LiGaSbCl (R3m)

LiGaSbCl was built from AgGaPCl (R3m; itself made from CdS by substitution) by replacing P by Sb, then replacing Ag by Li.

Structure relaxed by PBE in the program VASP. Also run on that structure: r2SCAN (GPAW). Relaxed separately: the machine-learned potential PET-OMAD-S and PBEsol (GPAW).

Computing times, on virtual CPUs of a shared server
Method | k-points | One run
PBE (VASP) | 9×9×9 | not given
PBEsol (GPAW) | 9×9×9 | 3.3 min on 2 CPUs
r2SCAN (GPAW) | 9×9×9 | 9.4 min on 2 CPUs
PET-OMAD-S | n/a | under 1 s on 1 CPU
One run is the wall time to compute the 4-atom cell from scratch, at fixed geometry with those k-points, plus any analysis of its bands, orbitals and charges, which differs between methods.

{"space_group": "R3m (No. 160, hexagonal axes)", "abc_angstrom": [4.292, 4.292, 20.719], "angles": [90, 90, 120], "sites": [["Sb", "3a", 0, 0, 0.3712], ["Cl", "3a", 0, 0, 0.8717], ["Ga", "3a", 0, 0, 0.9964], ["Li", "3a", 0, 0, 0.5106]]}

Li has 3 Cl at 2.54 and 1 Sb at 2.89 Å; Ga has 1 Cl at 2.58 and 3 Sb at 2.62 Å.

Property | Method and value
Band gap (eV) | PBE gives 0.97, r2SCAN gives 1.27, PBEsol gives 0.99
Formation energy (eV/atom) | PBE gives −0.819, PET-OMAD-S gives −0.801, PBEsol gives −0.810
Volume per atom (Å³) | PBE gives 27.54, PET-OMAD-S gives 25.95, PBEsol gives 26.20
Bulk modulus (GPa) | PET-OMAD-S gives 30
Harmonic-mean electron mass (m_e) | PBEsol gives 0.312
Shear modulus (GPa) | PET-OMAD-S gives 18
Debye temperature from elasticity (K) | PET-OMAD-S gives 245
Highest TO phonon at Γ (cm⁻¹) | PBE gives 254, PET-OMAD-S gives 279

In PBE the gap is nearly direct; the valence edge is mainly Sb p and Ga p; the conduction edge is mainly Ga s and Sb p.

At 0 K, PBE finds no imaginary vibration at the zone centre.